Relaxed structures: TlPbI3

In TlPbI3, a fraction x of the Pb atoms was replaced by Sr. Every composition used one cell of 10 atoms with 2 of these sites, and the atoms and the lattice relaxed.

Tl2SrPbI6 (C2/m), relaxed in PBEsol (VASP):
{"group": "C2/m", "cell": {"a": 15.005, "b": 4.612, "c": 11.683, "beta": 90.47}, "sites": [["I", "4i", 0.0866, 0, 0.7485], ["I", "4i", 0.1425, 0.5, 0.4423], ["I", "4i", 0.1447, 0.5, 0.0601], ["Pb", "2c", 0, 0, 0.5], ["Sr", "2a", 0, 0, 0], ["Tl", "4i", 0.2474, 0, 0.254]]}

Tl2SrPbI6 (C2/m), relaxed in AM05 (SIESTA):
{"group": "C2/m", "cell": {"a": 15.115, "b": 4.637, "c": 11.757, "beta": 90.74}, "sites": [["I", "4i", 0.0863, 0, 0.7496], ["I", "4i", 0.1438, 0.5, 0.4477], ["I", "4i", 0.1451, 0.5, 0.0575], ["Pb", "2c", 0, 0, 0.5], ["Sr", "2a", 0, 0, 0], ["Tl", "4i", 0.2487, 0, 0.2546]]}

TlSrI3 (Cmcm), relaxed in r2SCAN (VASP):
{"group": "Cmcm", "cell": {"a": 4.745, "b": 15.395, "c": 11.99}, "sites": [["I", "4c", 0, 0.0845, 0.75], ["I", "8f", 0, 0.3592, 0.5605], ["Sr", "4a", 0, 0, 0], ["Tl", "4c", 0, 0.2512, 0.25]]}

TlSrI3 (Cmcm), relaxed in PBEsol (VASP):
{"group": "Cmcm", "cell": {"a": 4.657, "b": 15.082, "c": 11.726}, "sites": [["I", "4c", 0, 0.0878, 0.75], ["I", "8f", 0, 0.3568, 0.5599], ["Sr", "4a", 0, 0, 0], ["Tl", "4c", 0, 0.2488, 0.25]]}

TlSrI3 (Cmcm), relaxed in AM05 (SIESTA):
{"group": "Cmcm", "cell": {"a": 4.683, "b": 15.09, "c": 11.824}, "sites": [["I", "4c", 0, 0.0859, 0.75], ["I", "8f", 0, 0.3558, 0.5562], ["Sr", "4a", 0, 0, 0], ["Tl", "4c", 0, 0.2503, 0.25]]}
